Crystal record: Tl2ClBr (Fd-3m)

Tl2ClBr was built from Tl2ClBr (R-3m; itself made from NaCl by substitution) by rearranging the Cl and Br atoms into a pattern of space group Fd-3m.

How was it computed?
PBEsol: plane-wave DFT (GPAW), gave the structure
HSE06@PBE: hybrid DFT (GPAW), at the PBEsol geometry
PET-OMAD-S: machine-learned potential, relaxed for itself

Computing times, on virtual CPUs of a shared server
Method | k-points | One run
PBEsol (GPAW) | 3×3×3 | 4.3 min on 6 CPUs
TPSS (VASP) | 3×3×3 | not given
HSE06@PBE (GPAW) | 2×2×2 | 4.6 min on 6 CPUs
PET-OMAD-S | n/a | under 1 s on 1 CPU
One run is the wall time to compute the 16-atom cell from scratch, at fixed geometry with those k-points, plus any analysis of its bands, orbitals and charges, which differs between methods.

Spin-orbit coupling is left out of the properties listed below, though the crystal holds Tl. The formation energy's elemental references include the Br2 molecule.

Where are the atoms?
The crystal is cubic (Fd-3m). Its primitive cell in extended XYZ format, in Å:
16
Lattice="-0.0067 5.2488 7.4229 -4.5556 -2.6225 7.4174 4.5355 -2.6263 7.4283" pbc="T T T"
Cl 0 0 0
Cl -0.01 -2.624 7.423
Cl 2.264 1.311 7.426
Cl 2.268 -1.313 3.714
Br -2.281 1.313 7.42
Br -2.278 -1.311 3.709
Br -0.003 2.624 3.711
Br -0.013 0 11.134
Tl 0.065 -0.042 5.597
Tl -0.089 -2.666 13.019
Tl 2.258 1.394 13.022
Tl -2.288 1.313 13.076
Tl 0.062 2.666 9.249
Tl -0.092 0.042 16.672
Tl 2.261 -1.313 9.193
Tl -2.284 -1.394 9.246

What does the calculation predict?
Method | Band gap (eV) | Formation energy (eV/atom) | Volume per atom (Å³) | Bulk modulus (GPa)
PBEsol | 1.86 | −0.916 | 33.21 | n/a
HSE06@PBE | 2.61 | n/a | n/a | n/a
PET-OMAD-S | n/a | −0.919 | 33.36 | 22

In PBEsol the gap is direct in this ordered cell; the valence edge is mainly Tl s, Br p and Cl p; the conduction edge is mainly Tl p.

What is known of its stability?
At 0 K, PET-OMAD-S finds no imaginary vibration at the zone centre.